Computed properties of Cs2KVBr6 (Fm-3m)

This crystal was built from Cs2KVCl6 (Fm-3m) by replacing Cl by Br.

We optimised the atoms and lattice with plane-wave r2SCAN in VASP, keeping the symmetry. For comparison we relaxed it with PBEsol (VASP) and the machine-learned potential MACE-MPA-0.

Computing times, on virtual CPUs of a shared Intel Xeon server
Method | k-points | One run
r2SCAN (VASP) | 5×5×5 | not given
r2SCAN (GPAW) | 5×5×5 | 10 min on 8 CPUs
PBEsol (VASP) | 5×5×5 | not given
TM (VASP) | 5×5×5 | not given
MS2 (VASP) | 5×5×5 | not given
MACE-MPA-0 | n/a | under 1 s on 1 CPU
PBEsol+DMFT (w2dynamics) | 6×6×6 | not given
One run is the wall time to compute the 10-atom cell from scratch, at fixed geometry with those k-points, plus any analysis of its bands, orbitals and charges, which differs between methods. DMFT's k-points and times are for primitive cells, which can have fewer atoms, and one run covers its bands and all the iterations of its loop.

r2SCAN often misses the gap of magnetic compounds like this one. The formation energy's elemental references include the Br2 molecule. Bulk Cs2KVBr6 was computed with parallel spins. At its relaxed geometry under PBEsol, one antiparallel start ends about 20 meV per magnetic atom higher, and no other order was tried.

Property | r2SCAN | PBEsol | MACE-MPA-0
Formation energy (eV/atom) | −1.805 | −1.559 | −1.592
Spin moment per atom (μB) | 0.20 | 0.20 | n/a
Volume per atom (Å³) | 36.14 | 34.76 | 38.16
Bulk modulus (GPa) | n/a | n/a | 13

It has no band gap in r2SCAN, and the states at the Fermi level are mainly V d. The hybrid HSE06 in the program VASP has no result, as it failed a test of convergence. Dynamical mean-field theory (PBEsol+DMFT in w2dynamics; U = 5.8 eV and J = 0.64 eV on V d; a static U of 3 eV on Br p) describes the paramagnet at 600 K. Such results depend on U and J, and a gap is typically 0.6 eV off. The paramagnet is an insulator, whose states are 82% V d just below the gap and 88% just above. It has a gap of about 0.8 eV and unscreened d moments of up to 2.1 μB.

At 0 K, MACE-MPA-0 finds a vibration that is very soft or unstable.

The crystal is cubic (Fm-3m). Its primitive cell in fractional coordinates:
a, b, c = 7.995, 7.995, 7.995 Å; α, β, γ = 60°, 60°, 60°
Br 0.7252 0.2748 0.2748
Br 0.2748 0.7252 0.7252
Br 0.2748 0.7252 0.2748
Br 0.7252 0.2748 0.7252
Br 0.2748 0.2748 0.7252
Br 0.7252 0.7252 0.2748
K 0 0 0
V 0.5 0.5 0.5
Cs 0.25 0.25 0.25
Cs 0.75 0.75 0.75